Relaxed structures: TiPtSi

In TiPtSi, every Ti atom was replaced by Zr or Hf. Each began in the structure of TiPtSi, and the atoms and the lattice relaxed within its symmetry.

HfPtSi (F-43m), held on the lattice of TiPtSi, relaxed in PBEsol (VASP):
{"group": "F-43m", "cell": {"a": 5.839}, "sites": [["Hf", "4b", 0, 0, 0.5], ["Pt", "4c", 0.25, 0.25, 0.25], ["Si", "4a", 0, 0, 0]]}
